Relaxed structures: Mg2Pd8Zn

The amount of Au in Mg2Pd8Zn was varied, by putting it in place of one Mg atom in cells of 44 and 22 atoms. In each cell the atoms and the lattice relaxed.

Mg2Pd8Zn (P4/mmm), relaxed in PBEsol (our DFT code):
{"group": "P4/mmm", "cell": {"a": 3.947, "c": 10.749}, "sites": [["Mg", "2g", 0, 0, 0.3239], ["Pd", "2e", 0, 0.5, 0.5], ["Pd", "2h", 0.5, 0.5, 0.3202], ["Pd", "4i", 0, 0.5, 0.142], ["Zn", "1a", 0, 0, 0]]}

Mg2Pd8Zn (P4/mmm), relaxed in optPBE-vdW (VASP):
{"group": "P4/mmm", "cell": {"a": 4.012, "c": 11.035}, "sites": [["Mg", "2g", 0, 0, 0.3248], ["Pd", "2e", 0, 0.5, 0.5], ["Pd", "2h", 0.5, 0.5, 0.3213], ["Pd", "4i", 0, 0.5, 0.1434], ["Zn", "1a", 0, 0, 0]]}

Mg2Pd8Zn (P4/mmm), relaxed in HSE06 (our DFT code):
{"group": "P4/mmm", "cell": {"a": 3.977, "c": 10.908}, "sites": [["Mg", "2g", 0, 0, 0.3251], ["Pd", "2e", 0, 0.5, 0.5], ["Pd", "2h", 0.5, 0.5, 0.3204], ["Pd", "4i", 0, 0.5, 0.1419], ["Zn", "1a", 0, 0, 0]]}

Au substituting for Mg in Mg2Pd8Zn (P4/mmm), 12.5% Au, relaxed in r2SCAN (our DFT code):
{"group": "I4mm", "cell": {"a": 7.936, "c": 21.734}, "sites": [["Au", "2a", 0, 0, 0.16], ["Mg", "2a", 0, 0, 0.3386], ["Mg", "2a", 0, 0, 0.6621], ["Mg", "2a", 0, 0, 0.8382], ["Mg", "4b", 0, 0.5, 0.1622], ["Mg", "4b", 0, 0.5, 0.3377], ["Pd", "8c", 0.2496, 0.2496, 0.8401], ["Pd", "8c", 0.2496, 0.2496, 0.6603], ["Pd", "8d", 0, 0.2495, 0.571], ["Pd", "8d", 0, 0.2496, 0.7502], ["Pd", "8d", 0, 0.2501, 0.4291], ["Pd", "8d", 0, 0.2503, 0.929], ["Pd", "8d", 0, 0.2507, 0.2507], ["Pd", "8d", 0, 0.2516, 0.0701], ["Zn", "2a", 0, 0, 0.4998], ["Zn", "2a", 0, 0, 0.9996], ["Zn", "4b", 0, 0.5, 0.4999]]}

Au substituting for Mg in Mg2Pd8Zn (P4/mmm), 12.5% Au, relaxed in PBEsol (our DFT code):
{"group": "I4mm", "cell": {"a": 7.867, "c": 21.673}, "sites": [["Au", "2a", 0, 0, 0.1599], ["Mg", "2a", 0, 0, 0.3387], ["Mg", "2a", 0, 0, 0.662], ["Mg", "2a", 0, 0, 0.8384], ["Mg", "4b", 0, 0.5, 0.162], ["Mg", "4b", 0, 0.5, 0.3379], ["Pd", "8c", 0.2497, 0.2497, 0.8399], ["Pd", "8c", 0.2499, 0.2499, 0.1605], ["Pd", "8d", 0, 0.2496, 0.5713], ["Pd", "8d", 0, 0.2497, 0.7502], ["Pd", "8d", 0, 0.25, 0.4289], ["Pd", "8d", 0, 0.2503, 0.2504], ["Pd", "8d", 0, 0.2504, 0.9288], ["Pd", "8d", 0, 0.2512, 0.0705], ["Zn", "2a", 0, 0, 0.4999], ["Zn", "2a", 0, 0, 0.9996], ["Zn", "4b", 0, 0.5, 0.5]]}

Au substituting for Mg in Mg2Pd8Zn (P4/mmm), 12.5% Au, relaxed in optPBE-vdW (VASP):
{"group": "I4mm", "cell": {"a": 8.007, "c": 22.213}, "sites": [["Au", "2a", 0, 0, 0.1603], ["Mg", "2a", 0, 0, 0.3381], ["Mg", "2a", 0, 0, 0.6624], ["Mg", "2a", 0, 0, 0.838], ["Mg", "4b", 0, 0.5, 0.1625], ["Mg", "4b", 0, 0.5, 0.3375], ["Pd", "8c", 0.2491, 0.2491, 0.661], ["Pd", "8c", 0.2496, 0.2496, 0.8395], ["Pd", "8d", 0, 0.2495, 0.5719], ["Pd", "8d", 0, 0.2496, 0.7503], ["Pd", "8d", 0, 0.25, 0.4281], ["Pd", "8d", 0, 0.2502, 0.9282], ["Pd", "8d", 0, 0.251, 0.2507], ["Pd", "8d", 0, 0.252, 0.071], ["Zn", "2a", 0, 0, 0.4998], ["Zn", "2a", 0, 0, 0.9997], ["Zn", "4b", 0, 0.5, 0.4998]]}

Au substituting for Mg in Mg2Pd8Zn (P4/mmm), 12.5% Au, relaxed in HSE06 (our DFT code):
{"group": "I4mm", "cell": {"a": 7.944, "c": 21.91}, "sites": [["Au", "2a", 0, 0, 0.1604], ["Mg", "2a", 0, 0, 0.3382], ["Mg", "2a", 0, 0, 0.6623], ["Mg", "2a", 0, 0, 0.838], ["Mg", "4b", 0, 0.5, 0.1624], ["Mg", "4b", 0, 0.5, 0.3375], ["Pd", "8c", 0.2495, 0.2495, 0.8403], ["Pd", "8c", 0.2497, 0.2497, 0.6601], ["Pd", "8d", 0, 0.2494, 0.5709], ["Pd", "8d", 0, 0.2495, 0.7501], ["Pd", "8d", 0, 0.2502, 0.4292], ["Pd", "8d", 0, 0.2502, 0.9291], ["Pd", "8d", 0, 0.251, 0.2507], ["Pd", "8d", 0, 0.2515, 0.0702], ["Zn", "2a", 0, 0, 0.4998], ["Zn", "2a", 0, 0, 0.9998], ["Zn", "4b", 0, 0.5, 0.4999]]}

Au substituting for Mg in Mg2Pd8Zn (P4/mmm), 25% Au, relaxed in r2SCAN (our DFT code):
{"group": "I4mm", "cell": {"a": 5.575, "c": 22.055}, "sites": [["Au", "2a", 0, 0, 0.1605], ["Mg", "2a", 0, 0, 0.3386], ["Mg", "2a", 0, 0, 0.6622], ["Mg", "2a", 0, 0, 0.838], ["Pd", "4b", 0, 0.5, 0.1605], ["Pd", "4b", 0, 0.5, 0.3403], ["Pd", "8c", 0.2492, 0.2492, 0.5702], ["Pd", "8c", 0.2496, 0.2496, 0.751], ["Pd", "8c", 0.2498, 0.2498, 0.4289], ["Zn", "2a", 0, 0, 0.4997], ["Zn", "2a", 0, 0, 0.9994]]}

Au substituting for Mg in Mg2Pd8Zn (P4/mmm), 25% Au, relaxed in PBEsol (our DFT code):
{"group": "I4mm", "cell": {"a": 5.544, "c": 21.844}, "sites": [["Au", "2a", 0, 0, 0.1606], ["Mg", "2a", 0, 0, 0.3386], ["Mg", "2a", 0, 0, 0.6619], ["Mg", "2a", 0, 0, 0.8383], ["Pd", "4b", 0, 0.5, 0.1607], ["Pd", "4b", 0, 0.5, 0.34], ["Pd", "8c", 0.2495, 0.2495, 0.5705], ["Pd", "8c", 0.2497, 0.2497, 0.4287], ["Pd", "8c", 0.2497, 0.2497, 0.7507], ["Zn", "2a", 0, 0, 0.4999], ["Zn", "2a", 0, 0, 0.9994]]}

Au substituting for Mg in Mg2Pd8Zn (P4/mmm), 25% Au, relaxed in optPBE-vdW (VASP):
{"group": "I4mm", "cell": {"a": 5.639, "c": 22.43}, "sites": [["Au", "2a", 0, 0, 0.1608], ["Mg", "2a", 0, 0, 0.3383], ["Mg", "2a", 0, 0, 0.6624], ["Mg", "2a", 0, 0, 0.8378], ["Pd", "4b", 0, 0.5, 0.1611], ["Pd", "4b", 0, 0.5, 0.3397], ["Pd", "8c", 0.2488, 0.2488, 0.571], ["Pd", "8c", 0.2493, 0.2493, 0.751], ["Pd", "8c", 0.2499, 0.2499, 0.428], ["Zn", "2a", 0, 0, 0.4996], ["Zn", "2a", 0, 0, 0.9994]]}

Au substituting for Mg in Mg2Pd8Zn (P4/mmm), 25% Au, relaxed in HSE06 (our DFT code):
{"group": "I4mm", "cell": {"a": 5.542, "c": 22.535}, "sites": [["Au", "2a", 0, 0, 0.1606], ["Mg", "2a", 0, 0, 0.3383], ["Mg", "2a", 0, 0, 0.6624], ["Mg", "2a", 0, 0, 0.8376], ["Pd", "4b", 0, 0.5, 0.1603], ["Pd", "4b", 0, 0.5, 0.3404], ["Pd", "8c", 0.2494, 0.2494, 0.5704], ["Pd", "8c", 0.2496, 0.2496, 0.7508], ["Pd", "8c", 0.2498, 0.2498, 0.429], ["Zn", "2a", 0, 0, 0.4998], ["Zn", "2a", 0, 0, 0.9994]]}
